Relaxed structures: Zr4CN3

In Zr4CN3, a fraction x of the C atoms was replaced by Si. Every composition used one cell of 16 atoms with 2 of these sites, and the atoms and the lattice relaxed.

Zr4CN3 (P2/m), relaxed in AM05 (SIESTA):
{"group": "P2/m", "cell": {"a": 5.485, "b": 3.193, "c": 5.524, "beta": 90.1}, "sites": [["C", "1h", 0.5, 0.5, 0.5], ["N", "1a", 0, 0, 0], ["N", "1d", 0.5, 0, 0], ["N", "1f", 0, 0.5, 0.5], ["Zr", "2m", 0.253, 0, 0.6665], ["Zr", "2n", 0.2518, 0.5, 0.1668]]}

Zr8SiCN6 (C2/m), relaxed in PBEsol (VASP):
{"group": "C2/m", "cell": {"a": 11.053, "b": 6.53, "c": 7.903, "beta": 134.14}, "sites": [["C", "2d", 0, 0.5, 0.5], ["N", "4e", 0.25, 0.25, 0], ["N", "4g", 0, 0.2596, 0], ["N", "4i", 0.2491, 0.5, 0.4929], ["Si", "2c", 0, 0, 0.5], ["Zr", "4i", 0.0431, 0.5, 0.8317], ["Zr", "4i", 0.0516, 0, 0.8575], ["Zr", "8j", 0.2205, 0.2666, 0.6755]]}

Zr8SiCN6 (C2/m), relaxed in AM05 (SIESTA):
{"group": "C2/m", "cell": {"a": 11.079, "b": 6.534, "c": 7.915, "beta": 134.21}, "sites": [["C", "2d", 0, 0.5, 0.5], ["N", "4e", 0.25, 0.25, 0], ["N", "4g", 0, 0.2593, 0], ["N", "4i", 0.2489, 0.5, 0.493], ["Si", "2c", 0, 0, 0.5], ["Zr", "4i", 0.0431, 0.5, 0.8314], ["Zr", "4i", 0.0514, 0, 0.8568], ["Zr", "8j", 0.2199, 0.2664, 0.6751]]}

Zr4SiN3 (P2/m), relaxed in r2SCAN (VASP):
{"group": "P2/m", "cell": {"a": 5.78, "b": 3.194, "c": 6.134, "beta": 94.44}, "sites": [["N", "1a", 0, 0, 0], ["N", "1d", 0.5, 0, 0], ["N", "1f", 0, 0.5, 0.5], ["Si", "1h", 0.5, 0.5, 0.5], ["Zr", "2m", 0.2021, 0, 0.6859], ["Zr", "2n", 0.2645, 0.5, 0.1304]]}

Zr4SiN3 (P2/m), relaxed in PBEsol (VASP):
{"group": "P2/m", "cell": {"a": 5.697, "b": 3.175, "c": 6.09, "beta": 93.5}, "sites": [["N", "1a", 0, 0, 0], ["N", "1d", 0.5, 0, 0], ["N", "1f", 0, 0.5, 0.5], ["Si", "1h", 0.5, 0.5, 0.5], ["Zr", "2m", 0.1989, 0, 0.6875], ["Zr", "2n", 0.2631, 0.5, 0.1327]]}

Zr4SiN3 (P2/m), relaxed in AM05 (SIESTA):
{"group": "P2/m", "cell": {"a": 5.709, "b": 3.179, "c": 6.077, "beta": 93.2}, "sites": [["N", "1a", 0, 0, 0], ["N", "1d", 0.5, 0, 0], ["N", "1f", 0, 0.5, 0.5], ["Si", "1h", 0.5, 0.5, 0.5], ["Zr", "2m", 0.1995, 0, 0.6866], ["Zr", "2n", 0.2631, 0.5, 0.1342]]}
